Crystal record: LaCo9In2 (P4/mbm)

The starting structure is that of LaNi9In2 (P4/mbm), with Ni replaced by Co.

VASP relaxed the atoms and the lattice in PBE, with PBE PAW potentials (Co, In_d, La), a 520 eV cutoff, Gaussian smearing of 0.1 eV and 3×3×6 k-points along the computed cell's own vectors. The spins are collinear and spin–orbit coupling is left out, so no moment has an orbital part. An atom's moment is the part within a sphere round it, so the atoms' moments needn't add up to the cell's. In a test, such moments on V to Ni lay typically 0.2 to 0.4 μB from measured ordered moments.

Computing times, on virtual CPUs of a shared server
Method | k-points | Work | Runs | Total CPU time
PBE (VASP) | 3×3×6 | 1 cell of 24 atoms, relaxed | 2 | 73 min
A total includes any relaxation, mostly from another method's geometry, and further runs for band edges, spin states, other properties or references, whose cells and meshes can differ.

The PBE formation energy is against the pure elements, each relaxed by the same method, and has no fitted corrections. In a test on known compounds, such values lay typically 0.05 eV per atom from measured enthalpies, and over 0.18 in one case of ten. It doesn't show whether the crystal is stable against other compounds.

The crystal is tetragonal (P4/mbm). Its 24-atom cell in JSON:
{"lattice_angstrom": [[8.3343, 0.0, 0.0], [0.0, 8.3343, 0.0], [0.0, 0.0, 4.8876]], "species": ["Co", "Co", "Co", "Co", "Co", "Co", "Co", "Co", "Co", "Co", "Co", "Co", "Co", "Co", "Co", "Co", "Co", "Co", "In", "In", "In", "In", "La", "La"], "fractional": [[0.5, 0.0, 0.5], [0.0, 0.5, 0.5], [0.7109, 0.5715, 0.5], [0.2891, 0.4285, 0.5], [0.2109, 0.9285, 0.5], [0.7891, 0.0715, 0.5], [0.4285, 0.7109, 0.5], [0.5715, 0.2891, 0.5], [0.0715, 0.2109, 0.5], [0.9285, 0.7891, 0.5], [0.8254, 0.3254, 0.7525], [0.1746, 0.6746, 0.7525], [0.3254, 0.1746, 0.7525], [0.6746, 0.8254, 0.7525], [0.1746, 0.6746, 0.2475], [0.8254, 0.3254, 0.2475], [0.6746, 0.8254, 0.2475], [0.3254, 0.1746, 0.2475], [0.6244, 0.1244, 0.0], [0.3756, 0.8756, 0.0], [0.1244, 0.3756, 0.0], [0.8756, 0.6244, 0.0], [0.5, 0.5, 0.0], [0.0, 0.0, 0.0]]}

Spin moments in μB, in the same order of atoms:
PBE: 1.47 1.47 1.44 1.44 1.44 1.44 1.44 1.44 1.44 1.44 1.36 1.36 1.36 1.36 1.36 1.36 1.36 1.36 −0.07 −0.07 −0.07 −0.07 −0.20 −0.20

Net spin moment of the 24-atom cell: PBE gives 23.71 μB
Formation energy: PBE gives −0.023 eV/atom
Volume: PBE gives 14.15 Å³ per atom

In PBE the state given has parallel spins, and no gap or one of under 0.1 eV. Its spins started with sizes of 2.5 μB on Co. The crystal was relaxed from a start with parallel spins. No other order was tried, so the true one is left open. The relaxation kept the symmetry of the atoms and their starting spins. Any distortions of under 0.02 Å were then averaged out.